Relaxed structures: MnCoPdNi

Films of MnCoPdNi with (110) faces were cut to different thicknesses. Each has the bulk's composition, and bare surfaces. Indices refer to the conventional cell of the ordered crystal (Pmm2). The in-plane lattice was held at the bulk's, and all atoms relaxed.

The (110) surface of MnCoPdNi (Pmm2), 4.2 Å film, spin-polarized, relaxed in PBEsol (VASP):
8
Lattice="5.2007 0 0 0 4.4273 0 0 0 15.1158" pbc="T T F"
Mn 2.659 2.91 6.443
Pd 1.303 0.701 6.456
Ni 3.947 0.659 6.578
Co 5.093 2.836 6.632
Co 5.093 1.329 8.484
Ni 3.947 3.506 8.538
Mn 2.659 1.255 8.672
Pd 1.303 3.464 8.66

The (110) surface of MnCoPdNi (Pmm2), 6.3 Å film, spin-polarized, relaxed in PBEsol (VASP):
12
Lattice="5.2007 0 0 0 4.4273 0 0 0 17.2316" pbc="T T F"
Mn 2.654 2.886 6.364
Pd 1.279 0.681 6.457
Ni 3.948 0.63 6.622
Co 5.061 2.796 6.646
Mn 2.683 1.301 8.616
Co 5.141 1.301 8.616
Pd 1.338 3.514 8.616
Ni 3.959 3.514 8.616
Ni 3.948 1.971 10.609
Co 5.061 4.233 10.585
Pd 1.279 1.92 10.775
Mn 2.654 4.143 10.868

The (110) surface of MnCoPdNi (Pmm2), 8.5 Å film, spin-polarized, relaxed in PBEsol (VASP):
16
Lattice="5.2007 0 0 0 4.4273 0 0 0 19.3474" pbc="T T F"
Pd 1.272 0.668 6.447
Mn 2.646 2.882 6.358
Ni 3.947 0.602 6.625
Co 5.048 2.775 6.671
Mn 2.688 1.304 8.571
Co 5.125 1.303 8.612
Pd 1.319 3.518 8.61
Ni 3.959 3.514 8.659
Pd 1.319 1.947 10.738
Ni 3.959 1.951 10.689
Co 5.125 4.162 10.736
Mn 2.688 4.162 10.777
Ni 3.947 0.436 12.723
Co 5.048 2.691 12.676
Pd 1.272 0.37 12.9
Mn 2.646 2.583 12.99
